Relaxed structures: PbCaRu2O6

A uniaxial stress strained PbCaRu2O6 along [100]. Positive strain is tensile. The atoms and the rest of the lattice relaxed, so that the only stress is the imposed one.

PbCaRu2O6 (I-42m), -1% uniaxial strain along [100], spin-polarized, relaxed in PBE (Quantum ESPRESSO):
{"group": "I222", "cell": {"a": 5.449, "b": 5.526, "c": 8.05}, "sites": [["Ca", "2a", 0, 0, 0], ["O", "2b", 0, 0.5, 0.5], ["O", "2d", 0, 0.5, 0], ["O", "8k", 0.1874, 0.1891, 0.24], ["Pb", "2c", 0, 0, 0.5], ["Ru", "4j", 0, 0.5, 0.2501]]}

PbCaRu2O6 (I-42m), -2% uniaxial strain along [100], spin-polarized, relaxed in PBE (Quantum ESPRESSO):
{"group": "I222", "cell": {"a": 5.394, "b": 5.55, "c": 8.07}, "sites": [["Ca", "2a", 0, 0, 0], ["O", "2b", 0, 0.5, 0.5], ["O", "2d", 0, 0.5, 0], ["O", "8k", 0.1858, 0.1892, 0.24], ["Pb", "2c", 0, 0, 0.5], ["Ru", "4j", 0, 0.5, 0.2502]]}

PbCaRu2O6 (I-42m), -3% uniaxial strain along [100], spin-polarized, relaxed in PBE (Quantum ESPRESSO):
{"group": "I222", "cell": {"a": 5.339, "b": 5.575, "c": 8.09}, "sites": [["Ca", "2a", 0, 0, 0], ["O", "2b", 0, 0.5, 0.5], ["O", "2d", 0, 0.5, 0], ["O", "8k", 0.184, 0.1894, 0.24], ["Pb", "2c", 0, 0, 0.5], ["Ru", "4j", 0, 0.5, 0.2503]]}

PbCaRu2O6 (I-42m), -3% uniaxial strain along [100], other dimensions held, spin-polarized, relaxed in PBE (Quantum ESPRESSO):
{"group": "I222", "cell": {"a": 5.339, "b": 5.504, "c": 8.028}, "sites": [["Ca", "2a", 0, 0, 0], ["O", "2b", 0, 0.5, 0.5], ["O", "2d", 0, 0.5, 0], ["O", "8k", 0.1837, 0.1876, 0.2401], ["Pb", "2c", 0, 0, 0.5], ["Ru", "4j", 0, 0.5, 0.2502]]}
